Relaxed structures: CsCd4As3

In CsCd4As3, every Cd atom was replaced by Sn, Hg or Pb. Each began in the structure of CsCd4As3, and the atoms and the lattice relaxed within its symmetry.

CsCd4As3 (P4/mmm), relaxed in LDA (VASP):
{"group": "P4/mmm", "cell": {"a": 4.424, "c": 10.515}, "sites": [["As", "1a", 0, 0, 0], ["As", "2h", 0.5, 0.5, 0.3092], ["Cd", "4i", 0, 0.5, 0.1659], ["Cs", "1b", 0, 0, 0.5]]}

CsCd4As3 (P4/mmm), relaxed in PBEsol (SIESTA):
{"group": "P4/mmm", "cell": {"a": 4.484, "c": 10.608}, "sites": [["As", "1a", 0, 0, 0], ["As", "2h", 0.5, 0.5, 0.309], ["Cd", "4i", 0, 0.5, 0.1653], ["Cs", "1b", 0, 0, 0.5]]}

CsSn4As3 (P4/mmm), unstable to distortion according to a learned potential, relaxed in LDA (VASP):
{"group": "P4/mmm", "cell": {"a": 4.861, "c": 10.254}, "sites": [["As", "1a", 0, 0, 0], ["As", "2h", 0.5, 0.5, 0.3069], ["Cs", "1b", 0, 0, 0.5], ["Sn", "4i", 0, 0.5, 0.1687]]}

CsSn4As3 (P4/mmm), unstable to distortion according to a learned potential, relaxed in PBEsol (SIESTA):
{"group": "P4/mmm", "cell": {"a": 4.94, "c": 10.54}, "sites": [["As", "1a", 0, 0, 0], ["As", "2h", 0.5, 0.5, 0.305], ["Cs", "1b", 0, 0, 0.5], ["Sn", "4i", 0, 0.5, 0.1668]]}

CsHg4As3 (P4/mmm), relaxed in LDA (VASP):
{"group": "P4/mmm", "cell": {"a": 4.728, "c": 9.141}, "sites": [["As", "1a", 0, 0, 0], ["As", "2h", 0.5, 0.5, 0.3242], ["Cs", "1b", 0, 0, 0.5], ["Hg", "4i", 0, 0.5, 0.1721]]}

CsHg4As3 (P4/mmm), relaxed in PBEsol (SIESTA):
{"group": "P4/mmm", "cell": {"a": 4.745, "c": 9.198}, "sites": [["As", "1a", 0, 0, 0], ["As", "2h", 0.5, 0.5, 0.3235], ["Cs", "1b", 0, 0, 0.5], ["Hg", "4i", 0, 0.5, 0.1721]]}

CsPb4As3 (P4/mmm), relaxed in LDA (VASP):
{"group": "P4/mmm", "cell": {"a": 5.006, "c": 10.069}, "sites": [["As", "1a", 0, 0, 0], ["As", "2h", 0.5, 0.5, 0.3267], ["Cs", "1b", 0, 0, 0.5], ["Pb", "4i", 0, 0.5, 0.173]]}

CsPb4As3 (P4/mmm), relaxed in PBEsol (SIESTA):
{"group": "P4/mmm", "cell": {"a": 5.048, "c": 10.654}, "sites": [["As", "1a", 0, 0, 0], ["As", "2h", 0.5, 0.5, 0.3184], ["Cs", "1b", 0, 0, 0.5], ["Pb", "4i", 0, 0.5, 0.1691]]}

CsHg4As3 (P4/mmm), held on the lattice of CsCd4As3, relaxed in LDA (VASP):
{"group": "P4/mmm", "cell": {"a": 4.427, "c": 10.493}, "sites": [["As", "1a", 0, 0, 0], ["As", "2h", 0.5, 0.5, 0.3183], ["Cs", "1b", 0, 0, 0.5], ["Hg", "4i", 0, 0.5, 0.1699]]}

CsHg4As3 (P4/mmm), held on the lattice of CsCd4As3, relaxed in PBEsol (SIESTA):
{"group": "P4/mmm", "cell": {"a": 4.487, "c": 10.587}, "sites": [["As", "1a", 0, 0, 0], ["As", "2h", 0.5, 0.5, 0.3155], ["Cs", "1b", 0, 0, 0.5], ["Hg", "4i", 0, 0.5, 0.1692]]}
